Computed properties of Ta2MnCuPt12 (I4/mmm)

This crystal was built from TaMnPt6 (P4/mmm) by replacing 50% of the Mn by Cu in an ordered pattern.

r2SCAN: meta-GGA DFT (VASP), gave the structure
PBEsol: plane-wave DFT (VASP), relaxed for itself
SevenNet-0: machine-learned potential, relaxed for itself

Computing times, on virtual CPUs of a shared Intel Xeon server
Method | k-points | One run
r2SCAN (VASP) | 6×6×6 | not given
r2SCAN (GPAW) | 6×6×6 | 22 min on 8 CPUs
PBEsol (VASP) | 6×6×6 | not given
SevenNet-0 | n/a | under 1 s on 1 CPU
PBEsol+DMFT (w2dynamics) | 6×6×6 | not given
One run is the wall time to compute the 16-atom cell from scratch, at fixed geometry with those k-points, plus any analysis of its bands, orbitals and charges, which differs between methods. DMFT's k-points and times are for primitive cells, which can have fewer atoms, and one run covers its bands and all the iterations of its loop.

The formation energy's elemental references include antiferromagnetic fcc Mn. The density of states is a broadened average over interpolated bands, and can be 20% or more from the value at the Fermi level itself. The spins were started parallel, and another order may lie lower.

The crystal is tetragonal (I4/mmm). Its primitive cell in extended XYZ format, in Å:
16
Lattice="-3.9535 3.9535 0 -3.9535 -3.9535 0 3.9535 0 7.7859" pbc="T T T"
Cu 0 0 3.893
Mn -3.954 0 3.893
Ta -3.954 0 7.746
Ta -3.954 0 0.04
Pt -1.977 -1.977 0
Pt -1.977 1.977 0
Pt -1.977 -1.977 3.893
Pt -1.977 1.977 3.893
Pt -3.954 -1.984 1.932
Pt -3.954 1.984 1.932
Pt 0 1.969 5.854
Pt 0 -1.969 5.854
Pt -5.938 0 1.932
Pt -1.969 0 1.932
Pt 1.969 0 5.854
Pt -1.969 0 5.854

At 0 K, SevenNet-0 finds no imaginary vibration in a supercell of 64 atoms.

Formation energy (eV/atom): r2SCAN gives −0.594, PBEsol gives −0.519, SevenNet-0 gives −0.493
Spin moment per atom (μB): r2SCAN gives 0.31, PBEsol gives 0.28
Volume per atom (Å³): r2SCAN gives 15.21, PBEsol gives 14.89, SevenNet-0 gives 15.55
Bulk modulus (GPa): SevenNet-0 gives 233
Density of states within 0.4 eV of E_F (states/eV per atom): r2SCAN gives 0.59, PBEsol gives 0.62

It has no band gap in r2SCAN, and the states at the Fermi level are mainly Pt d. Dynamical mean-field theory (PBEsol+DMFT in w2dynamics; U = 6 eV and J = 0.76 eV on Mn d) describes the paramagnet at 600 K. Such results depend on U and J. The paramagnet is a metal whose carriers scatter off the localised d electrons of Mn, so no mass enhancement is given. It has unscreened d moments of up to 4.1 μB.